Relaxed structures: Si2C

In Si2C, every Si atom was replaced by Ge or Sn. Each began in the structure of Si2C, and the atoms and the lattice relaxed within its symmetry.

Ge2C (P3m1), unstable to distortion according to a learned potential, relaxed in PBEsol (GPAW):
{"group": "P3m1", "cell": {"a": 3.226, "c": 19.807}, "sites": [["C", "1b", "1/3", "2/3", 0.1242], ["C", "1b", "1/3", "2/3", 0.3182], ["C", "1b", "1/3", "2/3", 0.8558], ["C", "1c", "2/3", "1/3", 0.9899], ["Ge", "1b", "1/3", "2/3", 0.0237], ["Ge", "1b", "1/3", "2/3", 0.42], ["Ge", "1b", "1/3", "2/3", 0.7546], ["Ge", "1c", "2/3", "1/3", 0.1586], ["Ge", "1c", "2/3", "1/3", 0.2844], ["Ge", "1c", "2/3", "1/3", 0.5195], ["Ge", "1c", "2/3", "1/3", 0.6618], ["Ge", "1c", "2/3", "1/3", 0.8892]]}

Sn2C (P3m1), unstable to distortion according to a learned potential, relaxed in PBEsol (GPAW):
{"group": "P3m1", "cell": {"a": 3.504, "c": 22.805}, "sites": [["C", "1b", "1/3", "2/3", 0.1205], ["C", "1b", "1/3", "2/3", 0.3133], ["C", "1b", "1/3", "2/3", 0.864], ["C", "1c", "2/3", "1/3", 0.9924], ["Sn", "1b", "1/3", "2/3", 0.0248], ["Sn", "1b", "1/3", "2/3", 0.4108], ["Sn", "1b", "1/3", "2/3", 0.7668], ["Sn", "1c", "2/3", "1/3", 0.154], ["Sn", "1c", "2/3", "1/3", 0.28], ["Sn", "1c", "2/3", "1/3", 0.5225], ["Sn", "1c", "2/3", "1/3", 0.6548], ["Sn", "1c", "2/3", "1/3", 0.8963]]}

Ge2C (P3m1), held on the lattice of Si2C, relaxed in PBEsol (GPAW):
{"group": "P3m1", "cell": {"a": 3.06, "c": 18.694}, "sites": [["C", "1b", "1/3", "2/3", 0.1261], ["C", "1b", "1/3", "2/3", 0.3225], ["C", "1b", "1/3", "2/3", 0.852], ["C", "1c", "2/3", "1/3", 0.989], ["Ge", "1b", "1/3", "2/3", 0.0243], ["Ge", "1b", "1/3", "2/3", 0.4247], ["Ge", "1b", "1/3", "2/3", 0.75], ["Ge", "1c", "2/3", "1/3", 0.1621], ["Ge", "1c", "2/3", "1/3", 0.2868], ["Ge", "1c", "2/3", "1/3", 0.5225], ["Ge", "1c", "2/3", "1/3", 0.6529], ["Ge", "1c", "2/3", "1/3", 0.8871]]}
